Monoclinic Ge2As2STe4 from first principles

This crystal was derived from Ge2Sb2STe4 (Cm; itself made from Ge2Sb2Te5 by substitution) by replacing Sb by As.

Method
The geometry is from PBE (VASP, 500 eV cutoff) under symmetry constraints. Values from the machine-learned potential PET-OMAD-S follow a separate relaxation.

Computing times, on virtual CPUs of a shared server
Method | k-points | One run
PBE (VASP) | 6×6×5 | 3.6 min on 6 CPUs
PET-OMAD-S | n/a | under 1 s on 1 CPU
One run is the wall time to compute the 9-atom cell from scratch, at fixed geometry with those k-points, plus any analysis of its bands, orbitals and charges, which differs between methods.

A machine-learned potential finds that this structure, once disturbed, distorts and gains at least 19 meV per atom. Spin-orbit coupling is left out of the properties listed below, though the crystal holds Te. The formation energy's elemental references include the S8 molecule.

Structure
data_Ge2As2STe4
_symmetry_space_group_name_H-M 'Cm'
_symmetry_Int_Tables_number 8
_cell_length_a 13.438
_cell_length_b 5.759
_cell_length_c 9.459
_cell_angle_alpha 90
_cell_angle_beta 134.7
_cell_angle_gamma 90
loop_
_atom_site_label
_atom_site_fract_x
_atom_site_fract_y
_atom_site_fract_z
S1 0.008 0 0.027
Ge1 0.4908 0 0.984
Ge2 0.0748 0 0.3238
As1 0.674 0 0.8074
As2 0.3275 0 0.203
Te1 0.8036 0 0.2029
Te2 0.4065 0 0.6183
Te3 0.5996 0 0.4121
Te4 0.2153 0 0.8215

Properties
Property | PBE | PET-OMAD-S
Band gap (eV) | 0.17 | n/a
Formation energy (eV/atom) | −0.014 | −0.034
Volume per atom (Å³) | 28.91 | 26.01

The PBE gap is so narrow that the bands may be crossed or inverted.

Stability
At 0 K, PET-OMAD-S finds it unstable, with imaginary vibration at the zone centre (down to 114i cm⁻¹).